La3Sb2S (P-3m1)

This crystal was derived from Sc3Sb2S (P-3m1) by replacing Sc by La.

Structure relaxed by r2SCAN in a DFT program. Relaxed separately: PBEsol.

Computing times, on virtual CPUs of a shared AMD EPYC server
Method | k-points | One run
r2SCAN | 11×11×4 | 49 s on 1 CPU
PBEsol | 11×11×4 | 37 s on 1 CPU
r2SCAN+SOC | 11×11×4 | 2.5 min on 2 CPUs
HSE06 | 9×9×3 | 56 s on 6 CPUs
HISS | 9×9×3 | 50 s on 6 CPUs
One run is the wall time to compute the 6-atom cell from scratch, at fixed geometry with those k-points, plus any analysis of its bands, orbitals and charges, which differs between methods.

The formation energy's elemental references include the S8 molecule. The plasma energy is the unscreened one, from the bands' slopes on the Fermi surface, which was sampled on a fine grid of its own, and not on the k-mesh. It is not the plasmon's energy, which is shifted by transitions between bands. Among metals that have been measured, Drude fits to optical data mostly come within 10% of such values for simple and noble metals. They are up to about 40% lower for transition metals and their compounds, and lower still for strongly correlated ones. The mean over directions is a root mean square. The resistivity is only the part that phonons cause in a perfect, ordered crystal, by the Boltzmann equation with harmonic phonons and no thermal expansion. In tests, half of 74 compounds measured 1.1 to 2 times r2SCAN's value, or 1.2 to 2.1 times PBEsol's, in part from their defects. A quarter measured more, carbides often several times as much, and a few about a third less than was computed. The mean over directions is the inverse of the mean conductivity, and is near a polycrystal's value.

Property | r2SCAN | PBEsol
Formation energy (eV/atom) | −1.812 | −1.557
Volume per atom (Å³) | 31.88 | 30.38
Resistivity from phonons at 300 K (mean over directions), in μΩ cm | 47.6 | 44.3
Drude plasma energy (mean over directions), in eV | 2.86 | 2.83

It has no band gap in r2SCAN. It has none in HSE06 or HISS either.

At 0 K, r2SCAN finds no imaginary vibration in a supercell of 108 atoms.

The crystal is trigonal (P-3m1). Its primitive cell in POSCAR format:
La3Sb2S
1.0
4.495 0 0
-2.2475 3.8927 0
0 0 10.931
S La Sb
1 3 2
Direct
0 0 0.5
0 0 0
0.3333 0.6667 0.351
0.6667 0.3333 0.649
0.3333 0.6667 0.8221
0.6667 0.3333 0.1779